HfZrSi4C6 (Cm)

HfZrSi4C6 was modelled from HfSi2C3 (Imm2; itself made from SiC by substitution) by replacing 50% of the Hf by Zr in an ordered pattern.

Method
Our DFT code relaxed the cell in HSE06, with our DFT code's soft PAW datasets, plane waves to 420 eV, Gaussian smearing of 0.02 eV, and energies, forces and stresses corrected to twice the k-points along each axis by r2SCAN's change. That geometry also served for the hybrid RS-DDH+SOC (our DFT code). A copy was also relaxed with r2SCAN (our DFT code).

Computing times, on virtual CPUs of a shared Intel Xeon server
Method | k-points | One run
HSE06 (our DFT code) | 4×4×4 | 7.4 min on 1 CPU
r2SCAN (our DFT code) | 5×5×5 | 3.1 min on 1 CPU
LAK (VASP) | 5×5×5 | not given
mBEEF (VASP) | 5×5×5 | not given
RS-DDH+SOC (our DFT code) | 3×3×3 | 6.6 min on 2 CPUs
RPA@r2SCAN (VASP) | n/a | not given
One run is the wall time to compute the 12-atom cell from scratch, at fixed geometry with those k-points, plus any analysis of its bands, orbitals and charges, which differs between methods. One run of RS-DDH+SOC (our DFT code) leaves out the run for its permittivity. Semilocal runs correct the energies, forces and stresses of HSE06 (our DFT code) for a coarse k-mesh, and a single run's time leaves them out. The RPA's time for a cell covers about twenty starts of its program, on the primitive cell and several k-meshes, which count as one run.

The formation energy's elemental references include diamond-cubic C. RS-DDH is a range-separated dielectric-dependent hybrid on PBE, with a quarter of exact exchange within the Thomas-Fermi range and a share 1/ε∞ beyond it. By the cell's electronic permittivity in r2SCAN, 1/ε∞ is 10.1%.

Properties
Band gap (eV): HSE06 gives 1.17, r2SCAN gives 0.67, RS-DDH+SOC gives 1.05
Formation energy (eV/atom): HSE06 gives −0.111, r2SCAN gives −0.193
Volume per atom (Å³): HSE06 gives 12.03, r2SCAN gives 12.08
Harmonic-mean electron mass (m_e): r2SCAN gives 0.331

In HSE06 the gap is direct in this ordered cell. Local-orbital PBEsol in the program SIESTA disagrees on the band gap, giving 0.35 eV. PBEsol in our DFT code disagrees on the band gap, giving 0.35 eV.

Stability
At 0 K, HSE06 finds no imaginary vibration at the zone centre. The RPA's numerical error is about 5 meV per atom in a crystal with a clear gap and 15 in one without, or at times three times that, so it doesn't resolve smaller differences. Between two structures, the frozen 4f shell of Hf can add up to 5 meV per atom for each 1% by which their volumes differ. In RPA@r2SCAN (VASP), at the HSE06 geometry, this crystal's formation energy from the elements is −0.123 eV/atom, and its energy of mixing from HfSi2C3 and ZrSi2C3 in the Imm2 structure is 0.1 meV/atom.

Structure
{"space_group": "Cm (No. 8)", "abc_angstrom": [5.57, 9.889, 5.569], "angles": [90, 109.7, 90], "sites": [["C", "4b", 0.0126, 0.3139, 0.4881], ["C", "4b", 0.011, 0.1846, 0.9886], ["C", "2a", 0.4729, 0, 0.0285], ["C", "2a", 0.9714, 0, 0.527], ["Si", "4b", 0.376, 0.1717, 0.124], ["Si", "4b", 0.3763, 0.3286, 0.6238], ["Zr", "2a", 0.3772, 0, 0.6223], ["Hf", "2a", 0.8768, 0, 0.1233]]}